Relaxed structures: InGaAlP3

In InGaAlP3, every P atom was replaced by As or Sb. Each began in the structure of InGaAlP3, and the atoms and the lattice relaxed within its symmetry.

InGaAlAs3 (P3m1), held on the lattice of InGaAlP3, relaxed in PBEsol:
{"group": "P3m1", "cell": {"a": 3.952, "c": 9.725}, "sites": [["Al", "1b", "1/3", "2/3", 0.675], ["As", "1a", 0, 0, 0.7495], ["As", "1b", "1/3", "2/3", 0.4328], ["As", "1c", "2/3", "1/3", 0.0696], ["Ga", "1a", 0, 0, 0.9938], ["In", "1c", "2/3", "1/3", 0.3294]]}
